Computed properties of Au2AgSb (P4/mmm)

This crystal was modelled from Pd2AgSn (P4/mmm) by replacing Sn by Sb, then replacing Pd by Au.

r2SCAN: meta-GGA DFT (our DFT code), gave the structure
HSE06: hybrid DFT (our DFT code), relaxed for itself
PBEsol: plane-wave DFT (our DFT code), relaxed for itself

Computing times, on virtual CPUs of a shared AMD EPYC server
Method | k-points | One run
r2SCAN (our DFT code) | 9×9×12 | 46 s on 1 CPU
r2SCAN (VASP) | 9×9×12 | not given
PBEsol (our DFT code) | 9×9×12 | 28 s on 1 CPU
r2SCAN (our DFT code, second run) | 9×9×12 | 34 s on 1 CPU
MS0 (VASP) | 9×9×12 | not given
HSE06 (our DFT code) | 7×7×10 | 48 s on 4 CPUs
One run is the wall time to compute the 4-atom cell from scratch, at fixed geometry with those k-points, plus any analysis of its bands, orbitals and charges, which differs between methods.

The cell's proportions changed by 31% as it relaxed. The Fermi velocity is from interpolated bands, which at times puts it 10 to 20% too low. HSE06 tends to make a metal's bands too wide and its moments too large, so a GGA is often nearer to measurement. The density of states is a broadened average over interpolated bands, and can be 20% or more from the value at the Fermi level itself.

Property | Method and value
Formation energy (eV/atom) | r2SCAN gives 0.064, HSE06 gives 0.028, PBEsol gives 0.022
Volume per atom (Å³) | r2SCAN gives 19.41, HSE06 gives 19.40, PBEsol gives 18.75
Bulk modulus (GPa) | HSE06 gives 104, PBEsol gives 121
Density of states at E_F (states/eV per atom) | r2SCAN gives 0.31, HSE06 gives 0.27, PBEsol gives 0.31
Highest phonon at Γ (cm⁻¹) | HSE06 gives 126, PBEsol gives 131
Mean Fermi velocity (10⁵ m/s) | r2SCAN gives 10.7, HSE06 gives 11.8, PBEsol gives 10.2

It has no band gap in r2SCAN. It has none in HSE06 either. BLYP in the program VASP disagrees on the volume per atom, giving 21.78 Å³.

At 0 K, r2SCAN finds almost no stiffness against one strain, though PBEsol finds no imaginary vibration at the zone centre. In r2SCAN it is unstable against its elements.

{"space_group": "P4/mmm (No. 123)", "abc_angstrom": [4.354, 4.354, 4.095], "angles": [90, 90, 90], "sites": [["Au", "2e", 0, 0.5, 0.5], ["Ag", "1a", 0, 0, 0], ["Sb", "1c", 0.5, 0.5, 0]]}